Relaxed structures: MnRh2Ga

In MnRh2Ga, every Ga atom was replaced by Si, Ti, Ge or Sn. Each began in the structure of MnRh2Ga, and the atoms and the lattice relaxed within its symmetry.

MnRh2Ga (Fm-3m), spin-polarized, relaxed in optPBE-vdW (VASP):
{"group": "Fm-3m", "cell": {"a": 6.067}, "sites": [["Ga", "4b", 0, 0, 0.5], ["Mn", "4a", 0, 0, 0], ["Rh", "8c", 0.25, 0.25, 0.25]]}

MnRh2Ga (Fm-3m), spin-polarized, relaxed in HSE12 (our DFT code):
{"group": "Fm-3m", "cell": {"a": 6.052}, "sites": [["Ga", "4b", 0, 0, 0.5], ["Mn", "4a", 0, 0, 0], ["Rh", "8c", 0.25, 0.25, 0.25]]}

MnRh2Si (Fm-3m), spin-polarized, relaxed in HSE06 (our DFT code):
{"group": "Fm-3m", "cell": {"a": 5.951}, "sites": [["Mn", "4a", 0, 0, 0], ["Rh", "8c", 0.25, 0.25, 0.25], ["Si", "4b", 0, 0, 0.5]]}

MnRh2Ti (Fm-3m), spin-polarized, relaxed in r2SCAN (our DFT code):
{"group": "Fm-3m", "cell": {"a": 6.12}, "sites": [["Mn", "4a", 0, 0, 0], ["Rh", "8c", 0.25, 0.25, 0.25], ["Ti", "4b", 0, 0, 0.5]]}

MnRh2Ti (Fm-3m), spin-polarized, relaxed in HSE06 (our DFT code):
{"group": "Fm-3m", "cell": {"a": 6.126}, "sites": [["Mn", "4a", 0, 0, 0], ["Rh", "8c", 0.25, 0.25, 0.25], ["Ti", "4b", 0, 0, 0.5]]}

MnRh2Ge (Fm-3m), spin-polarized, relaxed in r2SCAN (our DFT code):
{"group": "Fm-3m", "cell": {"a": 6.036}, "sites": [["Ge", "4b", 0, 0, 0.5], ["Mn", "4a", 0, 0, 0], ["Rh", "8c", 0.25, 0.25, 0.25]]}

MnRh2Ge (Fm-3m), spin-polarized, relaxed in HSE06 (our DFT code):
{"group": "Fm-3m", "cell": {"a": 6.04}, "sites": [["Ge", "4b", 0, 0, 0.5], ["Mn", "4a", 0, 0, 0], ["Rh", "8c", 0.25, 0.25, 0.25]]}

MnRh2Sn (Fm-3m), spin-polarized, relaxed in r2SCAN (our DFT code):
{"group": "Fm-3m", "cell": {"a": 6.253}, "sites": [["Mn", "4a", 0, 0, 0], ["Rh", "8c", 0.25, 0.25, 0.25], ["Sn", "4b", 0, 0, 0.5]]}

MnRh2Sn (Fm-3m), spin-polarized, relaxed in optPBE-vdW (VASP):
{"group": "Fm-3m", "cell": {"a": 6.308}, "sites": [["Mn", "4a", 0, 0, 0], ["Rh", "8c", 0.25, 0.25, 0.25], ["Sn", "4b", 0, 0, 0.5]]}

MnRh2Sn (Fm-3m), spin-polarized, relaxed in HSE12 (our DFT code):
{"group": "Fm-3m", "cell": {"a": 6.254}, "sites": [["Mn", "4a", 0, 0, 0], ["Rh", "8c", 0.25, 0.25, 0.25], ["Sn", "4b", 0, 0, 0.5]]}

MnRh2Sn (Fm-3m), spin-polarized, relaxed in HSE06 (our DFT code):
{"group": "Fm-3m", "cell": {"a": 6.259}, "sites": [["Mn", "4a", 0, 0, 0], ["Rh", "8c", 0.25, 0.25, 0.25], ["Sn", "4b", 0, 0, 0.5]]}

MnRh2Ti (Fm-3m), held on the lattice of MnRh2Ga, spin-polarized, relaxed in r2SCAN (our DFT code):
{"group": "Fm-3m", "cell": {"a": 6.02}, "sites": [["Mn", "4a", 0, 0, 0], ["Rh", "8c", 0.25, 0.25, 0.25], ["Ti", "4b", 0, 0, 0.5]]}

MnRh2Ti (Fm-3m), held on the lattice of MnRh2Ga, spin-polarized, relaxed in PBEsol (our DFT code):
{"group": "Fm-3m", "cell": {"a": 5.968}, "sites": [["Mn", "4a", 0, 0, 0], ["Rh", "8c", 0.25, 0.25, 0.25], ["Ti", "4b", 0, 0, 0.5]]}

MnRh2Ti (Fm-3m), held on the lattice of MnRh2Ga, spin-polarized, relaxed in HSE06 (our DFT code):
{"group": "Fm-3m", "cell": {"a": 6.05}, "sites": [["Mn", "4a", 0, 0, 0], ["Rh", "8c", 0.25, 0.25, 0.25], ["Ti", "4b", 0, 0, 0.5]]}
